Relaxed structures: ZrPdHg2

In ZrPdHg2, every Zr atom was replaced by Ti, Ni, Hf or Ta. Each began in the structure of ZrPdHg2, and the atoms and the lattice relaxed within its symmetry.

ZrPdHg2 (P4/mmm), relaxed in MS-PBEl (VASP):
{"group": "P4/mmm", "cell": {"a": 4.148, "c": 4.561}, "sites": [["Hg", "2e", 0, 0.5, 0.5], ["Pd", "1a", 0, 0, 0], ["Zr", "1c", 0.5, 0.5, 0]]}

ZrPdHg2 (P4/mmm), relaxed in AM05 (SIESTA):
{"group": "P4/mmm", "cell": {"a": 4.121, "c": 4.429}, "sites": [["Hg", "2e", 0, 0.5, 0.5], ["Pd", "1a", 0, 0, 0], ["Zr", "1c", 0.5, 0.5, 0]]}

TiPdHg2 (P4/mmm), spin-polarized, not the ground state, unstable to distortion according to a learned potential, relaxed in PBEsol (VASP):
{"group": "P4/mmm", "cell": {"a": 4.143, "c": 4.177}, "sites": [["Hg", "2e", 0, 0.5, 0.5], ["Pd", "1a", 0, 0, 0], ["Ti", "1c", 0.5, 0.5, 0]]}

TiPdHg2 (P4/mmm), spin-polarized, not the ground state, unstable to distortion according to a learned potential, relaxed in MS-PBEl (VASP):
{"group": "P4/mmm", "cell": {"a": 4.169, "c": 4.224}, "sites": [["Hg", "2e", 0, 0.5, 0.5], ["Pd", "1a", 0, 0, 0], ["Ti", "1c", 0.5, 0.5, 0]]}

TiPdHg2 (P4/mmm), spin-polarized, not the ground state, unstable to distortion according to a learned potential, relaxed in AM05 (SIESTA):
{"group": "P4/mmm", "cell": {"a": 4.099, "c": 4.221}, "sites": [["Hg", "2e", 0, 0.5, 0.5], ["Pd", "1a", 0, 0, 0], ["Ti", "1c", 0.5, 0.5, 0]]}

NiPdHg2 (P4/mmm), relaxed in PBEsol (VASP):
{"group": "P4/mmm", "cell": {"a": 4.191, "c": 3.667}, "sites": [["Hg", "2e", 0, 0.5, 0.5], ["Ni", "1c", 0.5, 0.5, 0], ["Pd", "1a", 0, 0, 0]]}

NiPdHg2 (P4/mmm), relaxed in MS-PBEl (VASP):
{"group": "P4/mmm", "cell": {"a": 4.195, "c": 3.703}, "sites": [["Hg", "2e", 0, 0.5, 0.5], ["Ni", "1c", 0.5, 0.5, 0], ["Pd", "1a", 0, 0, 0]]}

NiPdHg2 (P4/mmm), relaxed in AM05 (SIESTA):
{"group": "P4/mmm", "cell": {"a": 4.172, "c": 3.646}, "sites": [["Hg", "2e", 0, 0.5, 0.5], ["Ni", "1c", 0.5, 0.5, 0], ["Pd", "1a", 0, 0, 0]]}

HfPdHg2 (P4/mmm), unstable to distortion according to a learned potential, relaxed in PBEsol (VASP):
{"group": "P4/mmm", "cell": {"a": 4.106, "c": 4.499}, "sites": [["Hf", "1c", 0.5, 0.5, 0], ["Hg", "2e", 0, 0.5, 0.5], ["Pd", "1a", 0, 0, 0]]}

HfPdHg2 (P4/mmm), unstable to distortion according to a learned potential, relaxed in MS-PBEl (VASP):
{"group": "P4/mmm", "cell": {"a": 4.127, "c": 4.509}, "sites": [["Hf", "1c", 0.5, 0.5, 0], ["Hg", "2e", 0, 0.5, 0.5], ["Pd", "1a", 0, 0, 0]]}

HfPdHg2 (P4/mmm), unstable to distortion according to a learned potential, relaxed in AM05 (SIESTA):
{"group": "P4/mmm", "cell": {"a": 4.097, "c": 4.418}, "sites": [["Hf", "1c", 0.5, 0.5, 0], ["Hg", "2e", 0, 0.5, 0.5], ["Pd", "1a", 0, 0, 0]]}

TaPdHg2 (P4/mmm), unstable to distortion according to a learned potential, relaxed in PBEsol (VASP):
{"group": "P4/mmm", "cell": {"a": 4.12, "c": 4.258}, "sites": [["Hg", "2e", 0, 0.5, 0.5], ["Pd", "1a", 0, 0, 0], ["Ta", "1c", 0.5, 0.5, 0]]}

TaPdHg2 (P4/mmm), unstable to distortion according to a learned potential, relaxed in LDA (Quantum ESPRESSO):
{"group": "P4/mmm", "cell": {"a": 4.088, "c": 4.2}, "sites": [["Hg", "2e", 0, 0.5, 0.5], ["Pd", "1a", 0, 0, 0], ["Ta", "1c", 0.5, 0.5, 0]]}

TaPdHg2 (P4/mmm), unstable to distortion according to a learned potential, relaxed in MS-PBEl (VASP):
{"group": "P4/mmm", "cell": {"a": 4.135, "c": 4.264}, "sites": [["Hg", "2e", 0, 0.5, 0.5], ["Pd", "1a", 0, 0, 0], ["Ta", "1c", 0.5, 0.5, 0]]}

TaPdHg2 (P4/mmm), unstable to distortion according to a learned potential, relaxed in AM05 (SIESTA):
{"group": "P4/mmm", "cell": {"a": 4.095, "c": 4.242}, "sites": [["Hg", "2e", 0, 0.5, 0.5], ["Pd", "1a", 0, 0, 0], ["Ta", "1c", 0.5, 0.5, 0]]}

TaPdHg2 (P4/mmm), held on the lattice of ZrPdHg2, relaxed in r2SCAN (VASP):
{"group": "P4/mmm", "cell": {"a": 4.156, "c": 4.6}, "sites": [["Hg", "2e", 0, 0.5, 0.5], ["Pd", "1a", 0, 0, 0], ["Ta", "1c", 0.5, 0.5, 0]]}

TaPdHg2 (P4/mmm), held on the lattice of ZrPdHg2, relaxed in PBEsol (VASP):
{"group": "P4/mmm", "cell": {"a": 4.12, "c": 4.544}, "sites": [["Hg", "2e", 0, 0.5, 0.5], ["Pd", "1a", 0, 0, 0], ["Ta", "1c", 0.5, 0.5, 0]]}

TaPdHg2 (P4/mmm), held on the lattice of ZrPdHg2, relaxed in MS-PBEl (VASP):
{"group": "P4/mmm", "cell": {"a": 4.147, "c": 4.563}, "sites": [["Hg", "2e", 0, 0.5, 0.5], ["Pd", "1a", 0, 0, 0], ["Ta", "1c", 0.5, 0.5, 0]]}

TaPdHg2 (P4/mmm), held on the lattice of ZrPdHg2, relaxed in AM05 (SIESTA):
{"group": "P4/mmm", "cell": {"a": 4.119, "c": 4.433}, "sites": [["Hg", "2e", 0, 0.5, 0.5], ["Pd", "1a", 0, 0, 0], ["Ta", "1c", 0.5, 0.5, 0]]}
